Relaxed structures: MgTi2Ir2

The outermost plane of Ir on both faces of a (101) film of MgTi2Ir2 was replaced by Co, Ru or Rh. The film has 40 atoms in its cell. They relaxed, at the in-plane lattice that an earlier step gave it.

A (101) film of MgTi2Ir2, about 11 Å thick (on the ordered crystal's own axes), relaxed in PBEsol:
40
Lattice="7.4238 0 0 0 7.9768 0 0 0 23.3451" pbc="T T F"
Mg 3.609 3.662 6.683
Ti 4.81 6.391 6.692
Ir 1.089 2.523 6.842
Ir 6.185 4.46 7.373
Ti 2.636 0.608 7.461
Ti 6.237 1.944 7.874
Ir 2.7 6.062 7.909
Mg 0.058 6.971 7.916
Ti 1.129 4.083 8.63
Ir 4.813 7.949 8.615
Ir 1.037 1.412 9.289
Ti 4.877 5.294 9.268
Mg 3.717 2.455 9.58
Ir 6.42 3.338 10.039
Ti 2.586 7.45 10.082
Ti 6.281 0.78 10.566
Ir 2.68 4.865 10.605
Mg 0.017 5.881 10.902
Ti 1.169 2.943 11.387
Ir 4.765 6.815 11.392
Ir 1.053 0.346 11.953
Ti 4.881 4.218 11.958
Mg 3.729 1.28 12.443
Ir 6.392 2.296 12.74
Ti 2.569 6.381 12.779
Ir 2.709 3.823 13.306
Ti 6.298 7.687 13.263
Mg 0.005 4.706 13.765
Ti 1.165 1.867 14.077
Ir 4.748 5.749 14.056
Ti 4.841 3.078 14.715
Ir 1.101 7.189 14.73
Mg 3.77 0.19 15.429
Ir 6.412 1.098 15.436
Ti 2.525 5.217 15.471
Ti 6.348 6.553 15.884
Ir 2.473 2.701 15.972
Ir 4.801 4.638 16.503
Ti 1.098 0.77 16.653
Mg 7.321 3.499 16.662

A (101) film of MgTi2Ir2, about 11 Å thick (on the ordered crystal's own axes), with Co for the outermost Ir, relaxed in PBEsol:
40
Lattice="7.4238 0 0 0 7.9768 0 0 0 22.9791" pbc="T T F"
Mg 3.616 3.66 6.535
Ti 4.812 6.398 6.515
Co 1.092 2.607 6.834
Ir 6.204 4.461 7.207
Ti 2.632 0.629 7.276
Ti 6.257 1.975 7.71
Ir 2.704 6.072 7.708
Mg 0.055 6.974 7.758
Ti 1.134 4.06 8.441
Ir 4.801 7.969 8.425
Ir 1.035 1.398 9.076
Ti 4.87 5.304 9.091
Mg 3.701 2.46 9.392
Ir 6.409 3.339 9.867
Ti 2.584 7.448 9.894
Ti 6.282 0.78 10.376
Ir 2.678 4.868 10.423
Mg 0.018 5.877 10.721
Ti 1.161 2.935 11.198
Ir 4.77 6.82 11.203
Ir 1.058 0.341 11.776
Ti 4.873 4.226 11.781
Mg 3.73 1.284 12.258
Ir 6.39 2.293 12.556
Ti 2.57 6.38 12.603
Ir 2.697 3.821 13.112
Ti 6.296 7.689 13.085
Mg 7.413 4.7 13.587
Ti 1.158 1.856 13.888
Ir 4.747 5.762 13.903
Ti 4.846 3.1 14.538
Ir 1.089 7.168 14.554
Mg 3.767 0.187 15.221
Ir 6.416 1.089 15.271
Ti 2.545 5.186 15.269
Ti 6.344 6.532 15.703
Ir 2.492 2.7 15.772
Co 4.804 4.554 16.145
Mg 7.327 3.5 16.444
Ti 1.1 0.763 16.464

A (101) film of MgTi2Ir2, about 11 Å thick (on the ordered crystal's own axes), with Ru for the outermost Ir, relaxed in PBEsol:
40
Lattice="7.4238 0 0 0 7.9768 0 0 0 22.9791" pbc="T T F"
Mg 3.636 3.665 6.524
Ti 4.799 6.408 6.502
Ru 1.052 2.542 6.662
Ir 6.181 4.482 7.205
Ti 2.609 0.627 7.273
Ti 6.286 1.951 7.686
Ir 2.699 6.061 7.716
Mg 0.059 6.98 7.72
Ti 1.132 4.055 8.41
Ir 4.809 7.971 8.417
Ir 1.051 1.411 9.116
Ti 4.871 5.315 9.088
Mg 3.723 2.461 9.393
Ir 6.413 3.347 9.866
Ti 2.594 7.446 9.895
Ti 6.283 0.79 10.375
Ir 2.677 4.867 10.42
Mg 0.016 5.876 10.708
Ti 1.16 2.942 11.2
Ir 4.762 6.832 11.202
Ir 1.05 0.329 11.778
Ti 4.872 4.218 11.779
Mg 3.728 1.284 12.271
Ir 6.389 2.294 12.559
Ti 2.571 6.371 12.604
Ir 2.701 3.814 13.114
Ti 6.306 7.691 13.084
Mg 0.011 4.7 13.586
Ti 1.16 1.846 13.891
Ir 4.763 5.749 13.863
Ti 4.844 3.106 14.569
Ir 1.097 7.166 14.562
Mg 3.771 0.181 15.26
Ir 6.411 1.1 15.263
Ti 2.575 5.21 15.293
Ti 6.321 6.534 15.706
Ir 2.469 2.678 15.774
Ru 4.764 4.619 16.317
Ti 1.087 0.753 16.477
Mg 7.348 3.495 16.455

A (101) film of MgTi2Ir2, about 11 Å thick (on the ordered crystal's own axes), with Rh for the outermost Ir, relaxed in PBEsol:
40
Lattice="7.4238 0 0 0 7.9768 0 0 0 22.9791" pbc="T T F"
Mg 3.639 3.658 6.512
Ti 4.815 6.39 6.513
Rh 1.095 2.561 6.633
Ir 6.191 4.459 7.213
Ti 2.625 0.599 7.286
Ti 6.252 1.932 7.7
Ir 2.709 6.047 7.718
Mg 0.062 6.964 7.748
Ti 1.13 4.066 8.447
Ir 4.804 7.954 8.426
Ir 1.036 1.414 9.078
Ti 4.876 5.302 9.096
Mg 3.71 2.457 9.394
Ir 6.418 3.33 9.856
Ti 2.577 7.453 9.901
Ti 6.272 0.782 10.385
Ir 2.672 4.87 10.42
Mg 0.009 5.876 10.725
Ti 1.162 2.947 11.206
Ir 4.761 6.817 11.214
Ir 1.049 0.344 11.765
Ti 4.874 4.214 11.774
Mg 3.721 1.284 12.254
Ir 6.384 2.291 12.559
Ti 2.56 6.379 12.594
Ir 2.706 3.83 13.123
Ti 6.289 7.685 13.079
Mg 7.422 4.704 13.585
Ti 1.164 1.859 13.883
Ir 4.748 5.747 13.901
Ti 4.842 3.095 14.532
Ir 1.092 7.183 14.553
Mg 3.774 0.197 15.231
Ir 6.421 1.114 15.262
Ti 2.54 5.228 15.279
Ti 6.337 6.562 15.693
Ir 2.479 2.702 15.766
Rh 4.807 4.6 16.346
Ti 1.103 0.77 16.466
Mg 7.351 3.503 16.467
